Relaxed structures: Ba2IrO4

One point defect at a time was put into Ba2IrO4: O vacancy (next to 2 Ir); O interstitial; Ba interstitial. The perfect cell has 35 atoms. Its lattice was held, and the atoms relaxed.

A neutral O vacancy (next to 2 Ir) in Ba2IrO4 (I4/mmm), 35-atom cell, relaxed in r2SCAN:
{"group": "C2/m", "cell": {"a": 12.683, "b": 13.353, "c": 8.968, "beta": 135.0}, "sites": [["Ba", "4g", 0, 0.142, 0], ["Ba", "8j", 0.1025, 0.3512, 0.4], ["Ba", "8j", 0.1991, 0.144, 0.8067], ["Ir", "2b", 0, 0.5, 0], ["Ir", "4i", 0.1034, 0, 0.4057], ["Ir", "4i", 0.1843, 0.5, 0.7762], ["O", "2c", 0, 0, 0.5], ["O", "4g", 0, 0.3454, 0], ["O", "4i", 0.0803, 0.5, 0.8702], ["O", "4i", 0.0924, 0, 0.9012], ["O", "4i", 0.2066, 0.5, 0.2845], ["O", "4i", 0.2128, 0, 0.3192], ["O", "8j", 0.1004, 0.1535, 0.4022], ["O", "8j", 0.1893, 0.3458, 0.7844]]}

A neutral O vacancy (next to 2 Ir) in Ba2IrO4 (I4/mmm), 35-atom cell, relaxed in LDA:
{"group": "C2/m", "cell": {"a": 12.479, "b": 13.06, "c": 8.824, "beta": 135.0}, "sites": [["Ba", "4g", 0, 0.1431, 0], ["Ba", "8j", 0.1031, 0.3507, 0.4015], ["Ba", "8j", 0.1991, 0.1449, 0.8073], ["Ir", "2b", 0, 0.5, 0], ["Ir", "4i", 0.1036, 0, 0.4056], ["Ir", "4i", 0.1842, 0.5, 0.777], ["O", "2c", 0, 0, 0.5], ["O", "4g", 0, 0.344, 0], ["O", "4i", 0.0769, 0.5, 0.8656], ["O", "4i", 0.0913, 0, 0.9004], ["O", "4i", 0.2076, 0.5, 0.2836], ["O", "4i", 0.2128, 0, 0.3188], ["O", "8j", 0.1004, 0.1546, 0.4023], ["O", "8j", 0.1891, 0.3446, 0.7847]]}

A neutral O vacancy (next to 2 Ir) in Ba2IrO4 (I4/mmm), 35-atom cell, relaxed in r2SCAN+D3(BJ)-ATM:
{"group": "C2/m", "cell": {"a": 12.652, "b": 13.32, "c": 8.946, "beta": 135.0}, "sites": [["Ba", "4h", 0, 0.3576, 0.5], ["Ba", "8j", 0.1024, 0.149, 0.8996], ["Ba", "8j", 0.1992, 0.3557, 0.3067], ["Ir", "2c", 0, 0, 0.5], ["Ir", "4i", 0.1032, 0.5, 0.9052], ["Ir", "4i", 0.1832, 0, 0.2745], ["O", "2b", 0, 0.5, 0], ["O", "4h", 0, 0.1549, 0.5], ["O", "4i", 0.0818, 0, 0.3722], ["O", "4i", 0.0932, 0.5, 0.4019], ["O", "4i", 0.2067, 0, 0.7852], ["O", "4i", 0.2129, 0.5, 0.8194], ["O", "8j", 0.1002, 0.3463, 0.9018], ["O", "8j", 0.189, 0.1545, 0.2837]]}

A neutral O interstitial in Ba2IrO4 (I4/mmm), 35-atom cell, relaxed in r2SCAN:
{"group": "I-4", "cell": {"a": 8.968, "c": 13.353}, "sites": [["Ba", "4e", 0, 0, 0.3533], ["Ba", "8g", 0.0966, 0.3017, 0.8564], ["Ba", "8g", 0.0997, 0.3001, 0.1515], ["Ir", "2a", 0, 0, 0], ["Ir", "8g", 0.1015, 0.2984, 0.4999], ["O", "2c", 0, 0.5, 0.25], ["O", "4e", 0, 0, 0.1526], ["O", "4f", 0, 0.5, 0.0071], ["O", "8g", 0.0906, 0.796, 0.0006], ["O", "8g", 0.0916, 0.304, 0.6531], ["O", "8g", 0.1001, 0.7995, 0.4869], ["O", "8g", 0.119, 0.2748, 0.3541]]}

A neutral O interstitial in Ba2IrO4 (I4/mmm), 35-atom cell, relaxed in LDA:
{"group": "I-4", "cell": {"a": 8.824, "c": 13.06}, "sites": [["Ba", "4e", 0, 0, 0.352], ["Ba", "8g", 0.0969, 0.302, 0.8555], ["Ba", "8g", 0.1001, 0.2994, 0.1522], ["Ir", "2a", 0, 0, 0], ["Ir", "8g", 0.1014, 0.298, 0.4999], ["O", "2c", 0, 0.5, 0.25], ["O", "4e", 0, 0, 0.1538], ["O", "4f", 0, 0.5, 0.0083], ["O", "8g", 0.0873, 0.7941, 0.0009], ["O", "8g", 0.0908, 0.3044, 0.6546], ["O", "8g", 0.1002, 0.799, 0.4851], ["O", "8g", 0.12, 0.2735, 0.352]]}

A neutral O interstitial in Ba2IrO4 (I4/mmm), 35-atom cell, relaxed in r2SCAN+D3(BJ)-ATM:
{"group": "I-4", "cell": {"a": 8.946, "c": 13.32}, "sites": [["Ba", "4f", 0, 0.5, 0.6031], ["Ba", "8g", 0.0966, 0.8017, 0.1061], ["Ba", "8g", 0.0998, 0.7998, 0.4016], ["Ir", "2c", 0, 0.5, 0.25], ["Ir", "8g", 0.1014, 0.7984, 0.7498], ["O", "2b", 0, 0, 0.5], ["O", "4e", 0, 0, 0.2572], ["O", "4f", 0, 0.5, 0.0972], ["O", "8g", 0.0911, 0.2963, 0.2507], ["O", "8g", 0.0916, 0.804, 0.9034], ["O", "8g", 0.1001, 0.2996, 0.737], ["O", "8g", 0.119, 0.7748, 0.6037]]}

A neutral Ba interstitial in Ba2IrO4 (I4/mmm), 35-atom cell, relaxed in r2SCAN:
{"group": "I-4", "cell": {"a": 8.968, "c": 13.353}, "sites": [["Ba", "2c", 0, 0.5, 0.25], ["Ba", "4e", 0, 0, 0.359], ["Ba", "8g", 0.1106, 0.3042, 0.8562], ["Ba", "8g", 0.1388, 0.2491, 0.1358], ["Ir", "2a", 0, 0, 0], ["Ir", "8g", 0.0922, 0.3069, 0.4916], ["O", "4e", 0, 0, 0.1556], ["O", "4f", 0, 0.5, 0.0469], ["O", "8g", 0.0684, 0.7831, 0.0041], ["O", "8g", 0.0828, 0.3189, 0.6487], ["O", "8g", 0.1034, 0.8035, 0.4923], ["O", "8g", 0.1065, 0.2796, 0.3372]]}

A neutral Ba interstitial in Ba2IrO4 (I4/mmm), 35-atom cell, relaxed in LDA:
{"group": "I-4", "cell": {"a": 8.824, "c": 13.06}, "sites": [["Ba", "2c", 0, 0.5, 0.25], ["Ba", "4e", 0, 0, 0.3584], ["Ba", "8g", 0.1106, 0.304, 0.8552], ["Ba", "8g", 0.1397, 0.249, 0.1371], ["Ir", "2a", 0, 0, 0], ["Ir", "8g", 0.093, 0.3069, 0.492], ["O", "4e", 0, 0, 0.1567], ["O", "4f", 0, 0.5, 0.0482], ["O", "8g", 0.0647, 0.7816, 0.0036], ["O", "8g", 0.0821, 0.3188, 0.6501], ["O", "8g", 0.1026, 0.8045, 0.4913], ["O", "8g", 0.1077, 0.279, 0.337]]}

A neutral Ba interstitial in Ba2IrO4 (I4/mmm), 35-atom cell, relaxed in r2SCAN+D3(BJ)-ATM:
{"group": "I-4", "cell": {"a": 8.946, "c": 13.32}, "sites": [["Ba", "2b", 0, 0, 0.5], ["Ba", "4f", 0, 0.5, 0.6087], ["Ba", "8g", 0.1103, 0.8039, 0.106], ["Ba", "8g", 0.139, 0.7491, 0.3861], ["Ir", "2c", 0, 0.5, 0.25], ["Ir", "8g", 0.0922, 0.8068, 0.7416], ["O", "4e", 0, 0, 0.297], ["O", "4f", 0, 0.5, 0.0941], ["O", "8g", 0.0683, 0.283, 0.2543], ["O", "8g", 0.0825, 0.8188, 0.899], ["O", "8g", 0.1034, 0.3036, 0.7423], ["O", "8g", 0.1066, 0.7794, 0.5871]]}
